Cu2InGaTe4 (I-42m)

The starting structure is a calculated one from the Alexandria database (agm004872901).

Our DFT code relaxed the cell in r2SCAN, with our DFT code's soft PAW datasets, plane waves to 500 eV, Gaussian smearing of 0.02 eV. A copy was also relaxed with the hybrid HSE06 (our DFT code) and PBEsol (our DFT code).

Computing times, on virtual CPUs of a shared AMD EPYC server
Method | k-points | One run
r2SCAN (our DFT code) | 6×6×6 | 87 s on 1 CPU
r2SCAN (GPAW) | 6×6×6 | not given
PBEsol (our DFT code) | 6×6×6 | 57 s on 1 CPU
r2SCAN+D3(BJ)-ATM+SOC (our DFT code) | 6×6×6 | 2.1 min on 2 CPUs
r2SCAN0 (VASP) | 3×3×3 | not given
HSE06 (our DFT code) | 3×3×3 | 97 s on 1 CPU
One run is the wall time to compute the 8-atom cell from scratch, at fixed geometry with those k-points, plus any analysis of its bands, orbitals and charges, which differs between methods. Semilocal runs correct the energies, forces and stresses of HSE06 (our DFT code) for a coarse k-mesh, and a single run's time leaves them out.

Spin-orbit coupling is left out of the properties listed below, though the crystal holds Te. The HSE06 k-mesh is coarse, which can put its gap about 0.05 eV off.

The crystal is tetragonal (I-42m). Its primitive cell in JSON:
{"lattice_angstrom": [[3.0705, -3.0705, 6.1062], [-3.0705, 3.0705, 6.1062], [-3.0705, -3.0705, -6.1062]], "species": ["Cu", "Cu", "Ga", "In", "Te", "Te", "Te", "Te"], "fractional": [[0.25, 0.75, 0.5], [0.75, 0.25, 0.5], [0.5, 0.5, 0.0], [0.0, 0.0, 0.0], [0.1257, 0.601, 0.0], [0.399, 0.399, 0.5246], [0.601, 0.1257, 0.0], [0.8743, 0.8743, 0.4754]]}

Property | r2SCAN | HSE06 | PBEsol
Band gap (eV) | 0.28 | 0.82 | 0.00
Formation energy (eV/atom) | −0.351 | −0.424 | −0.223
Volume per atom (Å³) | 28.78 | 29.05 | 28.14
Bulk modulus (GPa) | n/a | n/a | 53

The r2SCAN gap is so narrow that the bands may be crossed or inverted. r2SCAN0 typically makes a semiconductor's gap 0.7 eV too wide. The hybrid r2SCAN0 in the program VASP disagrees on the band gap, giving 1.59 eV.

A sample of this composition has been made, with a cell that fits I-42d (Yandjah et al., 2018).

At 0 K, r2SCAN finds no imaginary vibration at the zone centre.